Relaxed structures: SiTe

In SiTe, a fraction x of the Si atoms was replaced by Ge. Every composition used one cell of 8 atoms with 4 of these sites, and the atoms and the lattice relaxed.

SiTe (Cmc21), relaxed in rVV10 (our DFT code):
{"group": "Cmc2_1", "cell": {"a": 3.917, "b": 14.533, "c": 4.108}, "sites": [["Si", "4a", 0, 0.0424, 0.5016], ["Te", "4a", 0, 0.3458, 0.1072]]}

SiTe (started in Cmc21), relaxed in LDA (VASP):
{"group": "P2_1", "cell": {"a": 3.841, "b": 4.033, "c": 7.146, "beta": 105.58}, "sites": [["Si", "2a", 0.0435, 0.5184, 0.0871], ["Te", "2a", 0.343, 0.8728, 0.686]]}

SiTe (started in Cmc21), relaxed in HSE06+D3(BJ) (VASP):
{"group": "P2_1", "cell": {"a": 3.8, "b": 3.988, "c": 7.24, "beta": 105.2}, "sites": [["Si", "2a", 0.0435, 0.5111, 0.087], ["Te", "2a", 0.3447, 0.8801, 0.6892]]}
